Relaxed structures: FeCoPtNi

Biaxial strain was applied to FeCoPtNi in the (001) plane. Positive strain is tensile. Indices refer to the conventional cell of the ordered crystal (Pmmm). On the tetragonal axes of the simpler crystal in which Fe and Co aren't told apart, (001) is of the type {001}. The atoms and the rest of the lattice relaxed, so that the only stress is the imposed one.

FeCoPtNi (Pmmm), -1% biaxial strain in the (001) plane, spin-polarized, relaxed in PBEsol (GPAW):
{"group": "Pmmm", "cell": {"a": 3.555, "b": 3.578, "c": 3.734}, "sites": [["Co", "1f", 0.5, 0.5, 0], ["Fe", "1a", 0, 0, 0], ["Ni", "1d", 0.5, 0, 0.5], ["Pt", "1g", 0, 0.5, 0.5]]}

FeCoPtNi (Pmmm), +1% biaxial strain in the (001) plane, spin-polarized, relaxed in PBEsol (GPAW):
{"group": "Pmmm", "cell": {"a": 3.627, "b": 3.651, "c": 3.658}, "sites": [["Co", "1f", 0.5, 0.5, 0], ["Fe", "1a", 0, 0, 0], ["Ni", "1d", 0.5, 0, 0.5], ["Pt", "1g", 0, 0.5, 0.5]]}

FeCoPtNi (Pmmm), +2% biaxial strain in the (001) plane, spin-polarized, relaxed in PBEsol (GPAW):
{"group": "Pmmm", "cell": {"a": 3.621, "b": 3.663, "c": 3.687}, "sites": [["Co", "1g", 0, 0.5, 0.5], ["Fe", "1a", 0, 0, 0], ["Ni", "1f", 0.5, 0.5, 0], ["Pt", "1d", 0.5, 0, 0.5]]}

FeCoPtNi (Pmmm), +2% biaxial strain in the (001) plane, other dimensions held, spin-polarized, relaxed in PBEsol (GPAW):
{"group": "Pmmm", "cell": {"a": 3.663, "b": 3.687, "c": 3.695}, "sites": [["Co", "1f", 0.5, 0.5, 0], ["Fe", "1a", 0, 0, 0], ["Ni", "1d", 0.5, 0, 0.5], ["Pt", "1g", 0, 0.5, 0.5]]}
